Relaxed structures: RhPt5

Biaxial strain was applied to RhPt5 in the (001) plane. Positive strain is tensile. The atoms and the rest of the lattice relaxed, so that the only stress is the imposed one.

RhPt5 (P4/mmm), relaxed in PBEsol (VASP):
{"group": "P4/mmm", "cell": {"a": 2.752, "c": 11.697}, "sites": [["Pt", "1d", 0.5, 0.5, 0.5], ["Pt", "2g", 0, 0, 0.3302], ["Pt", "2h", 0.5, 0.5, 0.1607], ["Rh", "1a", 0, 0, 0]]}

RhPt5 (P4/mmm), +1.5% biaxial strain in the (001) plane, relaxed in r2SCAN (VASP):
{"group": "P4/mmm", "cell": {"a": 2.81, "c": 11.561}, "sites": [["Pt", "1d", 0.5, 0.5, 0.5], ["Pt", "2g", 0, 0, 0.3302], ["Pt", "2h", 0.5, 0.5, 0.1606], ["Rh", "1a", 0, 0, 0]]}

RhPt5 (P4/mmm), +1.5% biaxial strain in the (001) plane, relaxed in PBEsol (VASP):
{"group": "P4/mmm", "cell": {"a": 2.793, "c": 11.472}, "sites": [["Pt", "1d", 0.5, 0.5, 0.5], ["Pt", "2g", 0, 0, 0.3304], ["Pt", "2h", 0.5, 0.5, 0.1609], ["Rh", "1a", 0, 0, 0]]}

RhPt5 (P4/mmm), +3% biaxial strain in the (001) plane, relaxed in r2SCAN (VASP):
{"group": "P4/mmm", "cell": {"a": 2.851, "c": 11.321}, "sites": [["Pt", "1d", 0.5, 0.5, 0.5], ["Pt", "2g", 0, 0, 0.3306], ["Pt", "2h", 0.5, 0.5, 0.161], ["Rh", "1a", 0, 0, 0]]}

RhPt5 (P4/mmm), +3% biaxial strain in the (001) plane, relaxed in PBEsol (VASP):
{"group": "P4/mmm", "cell": {"a": 2.834, "c": 11.242}, "sites": [["Pt", "1d", 0.5, 0.5, 0.5], ["Pt", "2g", 0, 0, 0.3306], ["Pt", "2h", 0.5, 0.5, 0.1613], ["Rh", "1a", 0, 0, 0]]}

RhPt5 (P4/mmm), +4.5% biaxial strain in the (001) plane, relaxed in r2SCAN (VASP):
{"group": "P4/mmm", "cell": {"a": 2.893, "c": 11.061}, "sites": [["Pt", "1d", 0.5, 0.5, 0.5], ["Pt", "2g", 0, 0, 0.331], ["Pt", "2h", 0.5, 0.5, 0.1617], ["Rh", "1a", 0, 0, 0]]}

RhPt5 (P4/mmm), +4.5% biaxial strain in the (001) plane, relaxed in PBEsol (VASP):
{"group": "P4/mmm", "cell": {"a": 2.876, "c": 10.995}, "sites": [["Pt", "1d", 0.5, 0.5, 0.5], ["Pt", "2g", 0, 0, 0.331], ["Pt", "2h", 0.5, 0.5, 0.1619], ["Rh", "1a", 0, 0, 0]]}

RhPt5 (P4/mmm), +4.5% biaxial strain in the (001) plane, other dimensions held, relaxed in r2SCAN (VASP):
{"group": "P4/mmm", "cell": {"a": 2.893, "c": 11.801}, "sites": [["Pt", "1d", 0.5, 0.5, 0.5], ["Pt", "2g", 0, 0, 0.3301], ["Pt", "2h", 0.5, 0.5, 0.1601], ["Rh", "1a", 0, 0, 0]]}

RhPt5 (P4/mmm), +4.5% biaxial strain in the (001) plane, other dimensions held, relaxed in PBEsol (VASP):
{"group": "P4/mmm", "cell": {"a": 2.876, "c": 11.697}, "sites": [["Pt", "1d", 0.5, 0.5, 0.5], ["Pt", "2g", 0, 0, 0.3304], ["Pt", "2h", 0.5, 0.5, 0.1607], ["Rh", "1a", 0, 0, 0]]}
